Orthorhombic Mn3FeNi2Al6 from first principles

Mn3FeNi2Al6 was modelled from MnFeAl2 (P4/mmm) by replacing 66.7% of the Fe by Ni in an ordered pattern.

Structure relaxed by PBEsol in our DFT code. Relaxed separately: the machine-learned potential MACE-MPA-0 and r2SCAN (our DFT code).

Computing times, on virtual CPUs of a shared AMD EPYC server
Method | k-points | One run
PBEsol (our DFT code) | 8×6×8 | 2.1 min on 1 CPU
r2SCAN (our DFT code) | 8×6×8 | 93 s on 2 CPUs
RPA@PBEsol (VASP) | n/a | not given
MACE-MPA-0 | n/a | under 1 s on 1 CPU
PBEsol+DMFT (w2dynamics) | 10×6×10 | not given
One run is the wall time to compute the 12-atom cell from scratch, at fixed geometry with those k-points, plus any analysis of its bands, orbitals and charges, which differs between methods. The RPA's time for a cell covers about twenty starts of its program, on the primitive cell and several k-meshes, which count as one run. DMFT's k-points and times are for primitive cells, which can have fewer atoms, and one run covers its bands and all the iterations of its loop.

The formation energy's elemental references include antiferromagnetic fcc Mn. Bulk Mn3FeNi2Al6 was computed with parallel spins. At its relaxed geometry under PBEsol, the lower of two antiparallel starts ends about 15 meV per magnetic atom higher, and no other order was tried.

The crystal is orthorhombic (Cmmm). Its primitive cell in extended XYZ format, in Å:
12
Lattice="2.8017 0 -2.8017 0 6.1513 0 5.6067 0 2.805" pbc="T T T"
Al 1.417 4.536 -1.384
Al 4.204 4.538 -1.4
Al 4.188 4.536 1.387
Al 1.417 1.615 -1.384
Al 4.204 1.614 -1.4
Al 4.188 1.615 1.387
Mn 5.581 0 2.779
Mn 2.803 0 0.001
Mn 5.632 0 0.028
Ni 5.6 3.076 2.798
Ni 5.613 3.076 0.009
Fe 2.803 3.076 0.001

At 0 K, PBEsol finds no imaginary vibration at the zone centre. Its PBEsol energy of mixing from MnFeAl2 and MnNiAl2 in the P4/mmm structure is −4 meV/atom. The RPA's numerical error is about 5 meV per atom in a crystal with a clear gap and 15 in one without (40 in a magnetic metal), or at times three times that, so it doesn't resolve smaller differences. Its formation energies count from magnetic elements whose own energies can be 0.1 to 0.2 eV per atom off. In RPA@PBEsol (VASP), at the PBEsol geometry and so with some strain energy, this crystal's formation energy from the elements is −0.367 eV/atom, and its energy of mixing from MnFeAl2 and MnNiAl2 in the P4/mmm structure is −7.2 meV/atom.

Formation energy (eV/atom): PBEsol gives −0.410, MACE-MPA-0 gives −0.424
Spin moment per atom (μB): PBEsol gives 0.47, r2SCAN gives 0.72
Volume per atom (Å³): PBEsol gives 12.08, MACE-MPA-0 gives 12.55
Bulk modulus (GPa): PBEsol gives 159, MACE-MPA-0 gives 126

It has no band gap in PBEsol, and the states at the Fermi level are mainly Mn d and Fe d. Dynamical mean-field theory (PBEsol+DMFT in w2dynamics; U = 6.6 eV and J = 0.82 eV on Fe d; U = 6 eV and J = 0.76 eV on Mn d; U = 8.5 eV and J = 0.93 eV on Ni d) describes the paramagnet at 600 K. Such results depend on U and J. The paramagnet is a bad metal, in which d electrons of Mn scatter too strongly to form quasiparticles, so it has no mass enhancement. It has unscreened d moments of up to 2.2 μB.